Relaxed structures: VReSi4

Films of VReSi4 with (100) faces were cut to different thicknesses. Each has the bulk's composition, and bare surfaces. Indices refer to the conventional cell of the ordered crystal (C2/m). On the tetragonal axes of the simpler crystal in which V and Re aren't told apart, (100) is of the type {001}. The in-plane lattice was held at the bulk's, and all atoms relaxed.

VReSi4 (C2/m), relaxed in PBE (GPAW):
{"group": "C2/m", "cell": {"a": 8.349, "b": 3.165, "c": 6.367, "beta": 112.34}, "sites": [["Re", "2a", 0, 0, 0], ["Si", "4i", 0.1631, 0.5, 0.8229], ["Si", "4i", 0.1666, 0.5, 0.3404], ["V", "2c", 0, 0, 0.5]]}

The (100) surface of VReSi4 (C2/m), 3.9 Å film, relaxed in PBE (GPAW):
6
Lattice="6.3671 0 0 0 3.1651 0 0 0 15.568" pbc="T T F"
Si 0.038 0 6.541
Si 3.133 0 6.536
Re 1.587 1.583 7.784
V 4.77 1.583 7.784
Si 0.04 0 9.032
Si 3.135 0 9.027

The (100) surface of VReSi4 (C2/m), 7.7 Å film, relaxed in PBE (GPAW):
12
Lattice="6.3671 0 0 0 3.1651 0 0 0 19.4235" pbc="T T F"
Si 3.115 0 6.521
Si 0.036 0 6.56
V 4.773 1.583 7.784
Re 1.596 1.583 7.85
Si 3.239 0 9.05
Si 6.306 0 9.083
Si 4.821 1.583 10.34
Si 1.522 1.583 10.373
Re 3.164 0 11.573
V 6.354 0 11.639
Si 1.645 1.583 12.902
Si 4.724 1.583 12.863

The (100) surface of VReSi4 (C2/m), 11.6 Å film, relaxed in PBE (GPAW):
18
Lattice="6.3671 0 0 0 3.1651 0 0 0 23.279" pbc="T T F"
Si 0.043 0 6.543
Si 3.118 0 6.508
Re 1.598 1.583 7.832
V 4.766 1.583 7.777
Si 3.243 0 9.035
Si 6.302 0 9.056
Si 4.803 1.583 10.333
Si 1.537 1.583 10.371
Re 3.174 0 11.639
V 6.357 0 11.639
Si 1.544 1.583 12.946
Si 4.81 1.583 12.908
Si 0.045 0 14.223
Si 3.105 0 14.244
Re 4.749 1.583 15.447
V 1.581 1.583 15.502
Si 6.304 0 16.736
Si 3.23 0 16.771

The (100) surface of VReSi4 (C2/m), 15.4 Å film, relaxed in PBE (GPAW):
24
Lattice="6.3671 0 0 0 3.1651 0 0 0 27.1344" pbc="T T F"
Si 0.044 0 6.532
Si 3.117 0 6.5
Re 1.598 1.583 7.83
V 4.766 1.583 7.772
Si 3.244 0 9.028
Si 6.301 0 9.045
Si 4.809 1.583 10.321
Si 1.533 1.583 10.362
Re 3.175 0 11.635
V 6.354 0 11.632
Si 1.542 1.583 12.92
Si 4.814 1.583 12.89
Si 0.025 0 14.215
Si 3.12 0 14.244
V 1.58 1.583 15.502
Re 4.759 1.583 15.499
Si 0.034 0 16.772
Si 3.125 0 16.813
Si 1.633 1.583 18.089
Si 4.69 1.583 18.106
Re 6.336 0 19.304
V 3.168 0 19.362
Si 1.523 1.583 20.602
Si 4.817 1.583 20.634
